Crystal record: Ta5W4Al (P4/mmm)

The starting structure is a calculated one from the Alexandria database (agm006120546).

Structure relaxed by r2SCAN in our DFT code. Also run on that structure: the hybrid HSE06 (our DFT code). Relaxed separately: PBEsol (our DFT code) and the machine-learned potential PET-OMat-S.

Computing times, on virtual CPUs of a shared AMD EPYC server
Method | k-points | One run
r2SCAN (our DFT code) | 11×11×2 | 67 s on 1 CPU
r2SCAN (VASP) | 11×11×2 | not given
PBEsol (our DFT code) | 11×11×2 | 36 s on 1 CPU
r2SCAN+SOC (our DFT code) | 11×11×2 | 78 s on 2 CPUs
HSE06 (our DFT code) | 10×10×2 | 68 s on 6 CPUs
HSE12s (our DFT code) | 10×10×2 | 57 s on 6 CPUs
PET-OMat-S | n/a | under 1 s on 1 CPU
One run is the wall time to compute the 10-atom cell from scratch, at fixed geometry with those k-points, plus any analysis of its bands, orbitals and charges, which differs between methods.

HSE06 tends to make a metal's bands too wide and its moments too large, so a GGA is often nearer to measurement. The density of states is a broadened average over interpolated bands, and can be 20% or more from the value at the Fermi level itself.

The crystal is tetragonal (P4/mmm). Its primitive cell in extended XYZ format, in Å:
10
Lattice="3.275 0 0 0 3.275 0 0 0 15.6622" pbc="T T T"
Al 1.637 1.637 7.831
Ta 0 0 0
Ta 0 0 3.176
Ta 0 0 12.486
Ta 0 0 6.279
Ta 0 0 9.383
W 1.637 1.637 1.598
W 1.637 1.637 14.064
W 1.637 1.637 4.814
W 1.637 1.637 10.848

Property | r2SCAN | HSE06 | PBEsol | PET-OMat-S
Formation energy (eV/atom) | −0.127 | n/a | −0.109 | −0.105
Volume per atom (Å³) | 16.80 | n/a | 16.51 | 17.06
Bulk modulus (GPa) | n/a | n/a | 238 | 217
Density of states at E_F (states/eV per atom) | 0.54 | 0.43 | 0.53 | n/a
Shear modulus (GPa) | n/a | n/a | 88 | 73
Debye temperature from elasticity (K) | n/a | n/a | 300 | 275
Highest phonon at Γ (cm⁻¹) | n/a | n/a | 322 | 306

It has no band gap in r2SCAN, and the states at the Fermi level are mainly W d and Ta d. It has none in HSE06 or HSE12s either.

At 0 K, PBEsol finds no imaginary vibration at the zone centre.